Relaxed structures: AgBC4N4

In AgBC4N4, one Ag atom in 4 was replaced by Ni, Pd or In. All runs used one cell of 40 atoms, in which the atoms and the lattice relaxed.

Ni substituting for Ag in AgBC4N4 (P-43m), 1 in 4, spin-polarized, relaxed in r2SCAN (doubtful: the cell's symmetry or starting geometry may have kept it from a lower structure):
{"group": "I-43m", "cell": {"a": 11.282}, "sites": [["Ag", "6b", 0, 0, 0.5], ["B", "8c", 0.2377, 0.2377, 0.7623], ["C", "8c", 0.1568, 0.1568, 0.8432], ["C", "24g", 0.1591, 0.32, 0.68], ["N", "8c", 0.0977, 0.0977, 0.9023], ["N", "24g", 0.1054, 0.3813, 0.6187], ["Ni", "2a", 0, 0, 0]]}

Ni substituting for Ag in AgBC4N4 (P-43m), 1 in 4, spin-polarized, relaxed in PBEsol (doubtful: the cell's symmetry or starting geometry may have kept it from a lower structure):
{"group": "I-43m", "cell": {"a": 11.193}, "sites": [["Ag", "6b", 0, 0, 0.5], ["B", "8c", 0.2388, 0.2388, 0.7612], ["C", "8c", 0.1573, 0.1573, 0.8427], ["C", "24g", 0.1598, 0.3216, 0.6784], ["N", "8c", 0.0974, 0.0974, 0.9026], ["N", "24g", 0.1055, 0.3839, 0.6161], ["Ni", "2a", 0, 0, 0]]}

Pd substituting for Ag in AgBC4N4 (P-43m), 1 in 4, spin-polarized, relaxed in r2SCAN:
40
Lattice="5.0814 5.9487 5.9472 -5.0797 5.9491 -5.9491 -5.0831 -5.9506 5.9506" pbc="T T T"
N -5.689 4.511 -4.502
C -6.441 3.893 -3.884
B -7.49 3.054 -3.045
C -6.742 2.068 -2.059
C -3.306 3.783 -1.917
N -6.236 1.338 -1.329
N -3.911 4.482 -1.232
Ag -5.078 -0.001 0.01
Pd -0.015 0.005 0.004
Ag -0.007 5.949 0.004
N -6.268 4.475 1.237
N -6.254 -1.332 1.341
N -3.912 1.334 1.347
N 0.587 1.448 1.448
N -1.187 4.721 1.482
N 1.17 7.19 1.474
C -6.872 3.774 1.921
C -6.759 -2.062 2.072
C -3.413 2.068 2.077
C 1.347 2.061 2.062
C -1.791 4.036 2.182
C 1.776 7.875 2.174
B 2.405 2.893 2.895
B -7.502 -3.05 3.059
B -2.676 3.061 3.065
C -3.298 -1.923 3.788
C -6.87 1.914 3.775
C -6.449 -3.886 3.896
C -3.735 3.895 3.897
C 1.668 3.88 3.888
C -1.789 2.183 4.042
N -5.696 -4.504 4.513
N -3.905 -1.24 4.488
N -6.265 1.228 4.472
N -4.494 4.509 4.51
N 1.169 4.611 4.623
N -1.183 1.485 4.729
Ag -0.008 0.003 5.958
N 1.177 1.47 7.196
C 1.784 2.17 7.879

Pd substituting for Ag in AgBC4N4 (P-43m), 1 in 4, spin-polarized, relaxed in PBEsol:
40
Lattice="5.2304 5.826 5.8262 -5.2306 5.8261 -5.8261 -5.2302 -5.8259 5.8259" pbc="T T T"
N -5.969 4.455 -4.446
C -6.72 3.829 -3.82
B -7.749 2.981 -2.972
C -6.967 2.011 -2.002
C -3.411 3.745 -1.89
N -6.415 1.292 -1.283
N -4.038 4.451 -1.219
Ag -5.237 0.004 0.005
Pd -0.004 0.003 0.006
Ag -0.005 5.829 0.007
N -6.432 4.451 1.231
N -6.413 -1.286 1.295
N -4.059 1.292 1.294
N 0.729 1.376 1.38
N -1.202 4.604 1.384
N 1.192 7.054 1.385
C -7.059 3.746 1.903
C -6.965 -2.005 2.014
C -3.507 2.011 2.014
C 1.479 2.003 2.006
C -1.829 3.932 2.09
C 1.819 7.725 2.09
B 2.507 2.851 2.855
B -7.747 -2.975 2.984
B -2.723 2.98 2.984
C -3.413 -1.893 3.748
C -7.06 1.9 3.75
C -6.718 -3.824 3.833
C -3.752 3.829 3.832
C 1.724 3.821 3.824
C -1.829 2.085 3.935
N -5.967 -4.449 4.458
N -4.039 -1.221 4.454
N -6.433 1.229 4.456
N -4.502 4.455 4.459
N 1.171 4.541 4.543
N -1.203 1.379 4.606
Ag -0.005 0.002 5.832
N 1.191 1.381 7.056
C 1.818 2.087 7.728

Pd substituting for Ag in AgBC4N4 (P-43m), 1 in 4, spin-polarized, relaxed in HSE06:
40
Lattice="5.3158 5.9219 5.9203 -5.3139 5.9214 -5.9214 -5.3177 -5.923 5.923" pbc="T T T"
N -6.073 4.495 -4.486
C -6.821 3.88 -3.871
B -7.855 3.03 -3.021
C -7.072 2.058 -2.049
C -3.451 3.783 -1.927
N -6.525 1.346 -1.337
N -4.079 4.468 -1.256
Ag -5.317 -0.003 0.012
Pd -0.012 0.005 0.004
Ag -0.005 5.921 0.002
N -6.569 4.468 1.269
N -6.544 -1.342 1.351
N -4.101 1.342 1.356
N 0.745 1.436 1.434
N -1.254 4.663 1.462
N 1.237 7.187 1.461
C -7.197 3.781 1.938
C 1.498 2.048 2.048
C -7.091 -2.053 2.062
C -3.556 2.057 2.066
C -1.882 3.993 2.149
C 1.865 7.858 2.146
B 2.537 2.893 2.895
B -7.87 -3.027 3.036
B -2.779 3.035 3.038
C -3.44 -1.933 3.788
C -7.196 1.93 3.781
C -6.833 -3.874 3.884
C -3.818 3.882 3.883
C 1.759 3.865 3.872
C -1.88 2.15 3.999
N -6.083 -4.488 4.497
N -4.07 -1.265 4.473
N -6.568 1.258 4.464
N -4.57 4.495 4.495
N 1.215 4.575 4.588
N -1.252 1.467 4.672
Ag -0.007 0.006 5.932
N 1.245 1.458 7.194
C 1.876 2.143 7.863

In substituting for Ag in AgBC4N4 (P-43m), 1 in 4, relaxed in r2SCAN:
{"group": "I-43m", "cell": {"a": 11.811}, "sites": [["Ag", "6b", 0, 0, 0.5], ["B", "8c", 0.2299, 0.2299, 0.2299], ["C", "8c", 0.1927, 0.1927, 0.8073], ["C", "24g", 0.1541, 0.1541, 0.3106], ["In", "2a", 0, 0, 0], ["N", "8c", 0.1365, 0.1365, 0.8635], ["N", "24g", 0.1018, 0.1018, 0.3742]]}

In substituting for Ag in AgBC4N4 (P-43m), 1 in 4, relaxed in PBEsol:
{"group": "I-43m", "cell": {"a": 11.706}, "sites": [["Ag", "6b", 0, 0, 0.5], ["B", "8c", 0.229, 0.229, 0.229], ["C", "8c", 0.1931, 0.1931, 0.8069], ["C", "24g", 0.1531, 0.1531, 0.3112], ["In", "2a", 0, 0, 0], ["N", "8c", 0.136, 0.136, 0.864], ["N", "24g", 0.1009, 0.1009, 0.3772]]}

In substituting for Ag in AgBC4N4 (P-43m), 1 in 4, relaxed in HSE06:
{"group": "I-43m", "cell": {"a": 11.898}, "sites": [["Ag", "6b", 0, 0, 0.5], ["B", "8c", 0.2305, 0.2305, 0.2305], ["C", "8c", 0.1929, 0.1929, 0.8071], ["C", "24g", 0.1551, 0.1551, 0.3105], ["In", "2a", 0, 0, 0], ["N", "8c", 0.1372, 0.1372, 0.8628], ["N", "24g", 0.103, 0.103, 0.3726]]}
